Crystal record: PbMoN2 (R-3m)

This crystal was derived from PbTiN2 (R-3m; itself made from ScN by substitution) by replacing Ti by Mo.

Method
We optimised the atoms and lattice with plane-wave PBE in VASP, keeping the symmetry. For comparison we relaxed it with the machine-learned potential PET-OMAD-S.

Computing times, on virtual CPUs of a shared server
Method | k-points | One run
PBE (VASP) | 12×12×12 | 2 min on 1 CPU
MS2 (VASP) | 12×12×12 | 6.1 min on 1 CPU
PET-OMAD-S | n/a | under 1 s on 1 CPU
One run is the wall time to compute the 4-atom cell from scratch, at fixed geometry with those k-points, plus any analysis of its bands, orbitals and charges, which differs between methods.

A machine-learned potential finds that this structure, once disturbed, distorts and gains at least 160 meV per atom. The density of states is a broadened average over interpolated bands, and can be 20% or more from the value at the Fermi level itself. The Fermi velocity is from interpolated bands, which at times puts it 10 to 20% too low.

Structure
The crystal is trigonal (R-3m). Its primitive cell in POSCAR format:
PbMoN2
1.0
-3.0946 0 0
1.5473 -2.68 0
1.5473 0.8933 6.8679
N Mo Pb
2 1 1
Direct
0.4392 0.7196 0.1588
0.5608 0.2804 0.8412
0 0 0
0 0.5 0.5

Properties
Formation energy (eV/atom): PBE gives 0.199, PET-OMAD-S gives 0.072
Volume per atom (Å³): PBE gives 14.24, PET-OMAD-S gives 13.34
Density of states at E_F (states/eV per atom): PBE gives 0.84
Mean Fermi velocity (10⁵ m/s): PBE gives 3.5

It has no band gap in PBE, and the states at the Fermi level are mainly Mo d.

Stability
At 0 K, PET-OMAD-S finds it unstable against strain. In PBE it is unstable against its elements.